Relaxed structures: In4Te2SeS

Biaxial strain was applied to In4Te2SeS in the (0001) plane. Positive strain is tensile. The atoms and the rest of the lattice relaxed, so that the only stress is the imposed one.

In4Te2SeS (P3m1), -1% biaxial strain in the (0001) plane, relaxed in PBE+D3(BJ):
{"group": "P3m1", "cell": {"a": 4.107, "c": 17.072}, "sites": [["In", "1b", "1/3", "2/3", 0.6667], ["In", "1b", "1/3", "2/3", 0.8292], ["In", "1c", "2/3", "1/3", 0.1727], ["In", "1c", "2/3", "1/3", 0.337], ["S", "1b", "1/3", "2/3", 0.3984], ["Se", "1b", "1/3", "2/3", 0.0997], ["Te", "1c", "2/3", "1/3", 0.5784], ["Te", "1c", "2/3", "1/3", 0.9179]]}

In4Te2SeS (P3m1), -2% biaxial strain in the (0001) plane, relaxed in PBE+D3(BJ):
{"group": "P3m1", "cell": {"a": 4.066, "c": 17.187}, "sites": [["In", "1b", "1/3", "2/3", 0.6674], ["In", "1b", "1/3", "2/3", 0.8286], ["In", "1c", "2/3", "1/3", 0.1732], ["In", "1c", "2/3", "1/3", 0.3362], ["S", "1b", "1/3", "2/3", 0.3988], ["Se", "1b", "1/3", "2/3", 0.0993], ["Te", "1c", "2/3", "1/3", 0.5783], ["Te", "1c", "2/3", "1/3", 0.9181]]}

In4Te2SeS (P3m1), -3% biaxial strain in the (0001) plane, relaxed in PBE+D3(BJ):
{"group": "P3m1", "cell": {"a": 4.024, "c": 17.298}, "sites": [["In", "1b", "1/3", "2/3", 0.6681], ["In", "1b", "1/3", "2/3", 0.8281], ["In", "1c", "2/3", "1/3", 0.1736], ["In", "1c", "2/3", "1/3", 0.3355], ["S", "1b", "1/3", "2/3", 0.3992], ["Se", "1b", "1/3", "2/3", 0.0988], ["Te", "1c", "2/3", "1/3", 0.5782], ["Te", "1c", "2/3", "1/3", 0.9184]]}

In4Te2SeS (P3m1), -3% biaxial strain in the (0001) plane, other dimensions held, relaxed in PBE+D3(BJ) (doubtful):
{"group": "P3m1", "cell": {"a": 4.024, "c": 16.915}, "sites": [["In", "1b", "1/3", "2/3", 0.6666], ["In", "1b", "1/3", "2/3", 0.8293], ["In", "1c", "2/3", "1/3", 0.1726], ["In", "1c", "2/3", "1/3", 0.3371], ["S", "1b", "1/3", "2/3", 0.4016], ["Se", "1b", "1/3", "2/3", 0.0966], ["Te", "1c", "2/3", "1/3", 0.5753], ["Te", "1c", "2/3", "1/3", 0.921]]}
